Sn6PbGeSi4 (C222)

This crystal was modelled from Sn3GeSi2 (I-4m2; itself made from Si by substitution) by replacing 50% of the Ge by Pb in an ordered pattern.

Structure relaxed by r2SCAN in the program VASP. Relaxed separately: the machine-learned potential PET-OMat-S and SOGGA (VASP).

Computing times, on virtual CPUs of a shared Intel Xeon server
Method | k-points | One run
r2SCAN (VASP) | 5×5×5 | not given
r2SCAN (GPAW) | 5×5×5 | 16 min on 8 CPUs
SOGGA (VASP) | 5×5×5 | not given
r2SCAN+rVV10 (VASP) | 5×5×5 | not given
HSE06 (VASP) | 6×6×6 | not given
PET-OMat-S | n/a | under 1 s on 1 CPU
One run is the wall time to compute the 12-atom cell from scratch, at fixed geometry with those k-points, plus any analysis of its bands, orbitals and charges, which differs between methods. HSE06 (VASP) takes its exact exchange from every second k-point along each axis.

SOGGA is a GGA for solids, which keeps the gradient expansion to second order. The density of states is a broadened average over interpolated bands, and can be 20% or more from the value at the Fermi level itself.

Formation energy (eV/atom): r2SCAN gives 0.157, PET-OMat-S gives 0.166, SOGGA gives 0.159
Volume per atom (Å³): r2SCAN gives 29.06, PET-OMat-S gives 30.11, SOGGA gives 28.45
Bulk modulus (GPa): PET-OMat-S gives 45
Density of states within 0.4 eV of E_F (states/eV per atom): r2SCAN gives 0.04, SOGGA gives 0.08

It has no band gap in r2SCAN.

At 0 K, PET-OMat-S finds no imaginary vibration in a supercell of 48 atoms. In r2SCAN it is unstable against its elements.

The crystal is orthorhombic, C222 (No. 21), with a = 6.143 Å, b = 18.478 Å, c = 6.146 Å. Its sites are Si 4h (0, 0.1683, 1/2), 4g (0, 0.3287, 0); Pb 2c (0, 1/2, 1/2); Ge 2a (0, 0, 0); Sn 8l (0.262, 0.5901, 0.236), 4k (1/4, 1/4, 0.258).